Computed properties of FeCoPt4Ni3 (Cm)

FeCoPt4Ni3 was built from Fe2Pt4Ni3 (C2/m) by replacing 50% of the Fe by Co in an ordered pattern.

How was it computed?
PBEsol: plane-wave DFT (VASP), gave the structure
PET-OMat-S: machine-learned potential, relaxed for itself
r2SCAN: meta-GGA DFT (VASP), at the PBEsol geometry

Computing times, on virtual CPUs of a shared Intel Xeon server
Method | k-points | One run
PBEsol (VASP) | 10×10×5 | not given
r2SCAN (VASP) | 10×10×5 | not given
PET-OMat-S | n/a | under 1 s on 1 CPU
PBEsol+DMFT (w2dynamics) | 10×10×4 | 21 min on 16 CPUs
One run is the wall time to compute the 9-atom cell from scratch, at fixed geometry with those k-points, plus any analysis of its bands, orbitals and charges, which differs between methods. DMFT's k-points and times are for primitive cells, which can have fewer atoms, and one run covers its bands and all the iterations of its loop.

The density of states is a broadened average over interpolated bands, and can be 20% or more from the value at the Fermi level itself. The spins were started parallel, and another order may lie lower.

What does the calculation predict?
Property | PBEsol | PET-OMat-S | r2SCAN
Formation energy (eV/atom) | −0.118 | −0.135 | n/a
Spin moment per atom (μB) | 0.89 | n/a | 1.00
Volume per atom (Å³) | 12.73 | 13.00 | n/a
Bulk modulus (GPa) | n/a | 170 | n/a
Density of states within 0.4 eV of E_F (states/eV per atom) | 1.19 | n/a | 0.84

It has no band gap in PBEsol, and the states at the Fermi level are mainly Ni d and Pt d. Dynamical mean-field theory (PBEsol+DMFT in w2dynamics; U = 7.3 eV and J = 0.88 eV on Co d; U = 6.6 eV and J = 0.82 eV on Fe d; U = 8.5 eV and J = 0.93 eV on Ni d) describes the paramagnet at 600 K. Such results depend on U and J. The paramagnet is a metal whose carriers scatter off the localised d electrons of Fe, so no mass enhancement is given. It has unscreened d moments of up to 2.7 μB.

What is known of its stability?
At 0 K, PET-OMat-S finds no imaginary vibration in a supercell of 72 atoms.

Where are the atoms?
data_FeCoPt4Ni3
_symmetry_space_group_name_H-M 'Cm'
_symmetry_Int_Tables_number 8
_cell_length_a 8.186
_cell_length_b 3.734
_cell_length_c 7.835
_cell_angle_alpha 90
_cell_angle_beta 106.84
_cell_angle_gamma 90
loop_
_atom_site_label
_atom_site_fract_x
_atom_site_fract_y
_atom_site_fract_z
Co1 0.6724 0 0.2307
Fe1 0.3289 0 0.7714
Ni1 0.0014 0 0.0013
Ni2 0.666 0 0.5499
Ni3 0.3311 0 0.4478
Pt1 0.9914 0 0.6644
Pt2 0.0072 0 0.3334
Pt3 0.6659 0 0.889
Pt4 0.3357 0 0.112